Trigonal NiAg4Al5 from first principles

The starting structure is that of Ag (P6_3/mmc), with 1/2 of the Ag replaced by Al and 1/10 of the Ag replaced by Ni in one ordered arrangement.

We optimised the atoms and lattice with plane-wave r2SCAN in VASP, keeping the symmetry. For comparison we relaxed it with the machine-learned potential PET-OMat-S.

Computing times, on virtual CPUs of a shared Intel Xeon server
Method | k-points | One run
r2SCAN (VASP) | 14×14×2 | not given
r2SCAN (GPAW) | 14×14×2 | 4 min on 8 CPUs
v2-sregTM (VASP) | 14×14×2 | not given
TPSS (VASP) | 14×14×2 | not given
PET-OMat-S | n/a | under 1 s on 1 CPU
PBEsol+DMFT (w2dynamics) | 14×14×2 | not given
One run is the wall time to compute the 10-atom cell from scratch, at fixed geometry with those k-points, plus any analysis of its bands, orbitals and charges, which differs between methods. DMFT's k-points and times are for primitive cells, which can have fewer atoms, and one run covers its bands and all the iterations of its loop.

The properties listed below are for a state with no moment on Ni. The density of states is a broadened average over interpolated bands, and can be 20% or more from the value at the Fermi level itself. The k-mesh alone can make changes of about 3% in the density of states, so its trend here is hardly resolved.

The crystal is trigonal (P3m1). Its primitive cell in extended XYZ format, in Å:
10
Lattice="-1.44 2.4942 0 -1.44 -2.4942 0 0 0 21.7469" pbc="T T T"
Al -1.44 0.831 5.648
Al 0 0 7.897
Al -1.44 0.831 10.158
Al -1.44 0.831 13.741
Al 0 0 20.571
Ni 0 0 11.938
Ag -1.44 0.831 1.024
Ag 0 0 3.442
Ag 0 0 15.947
Ag -1.44 0.831 18.369

Property | r2SCAN | PET-OMat-S
Formation energy (eV/atom) | −0.092 | −0.112
Volume per atom (Å³) | 15.62 | 16.09
Bulk modulus (GPa) | n/a | 93
Density of states at E_F (states/eV per atom) | 0.34 | n/a

It has no band gap in r2SCAN. Dynamical mean-field theory (PBEsol+DMFT in w2dynamics; U = 8.5 eV and J = 0.93 eV on Ni d) describes the paramagnet at 600 K. Such results depend on U and J. The paramagnet is a Fermi liquid. It has a mass enhancement of 1.0 and no large unscreened d moment.

At 0 K, PET-OMat-S finds no imaginary vibration in a supercell of 40 atoms.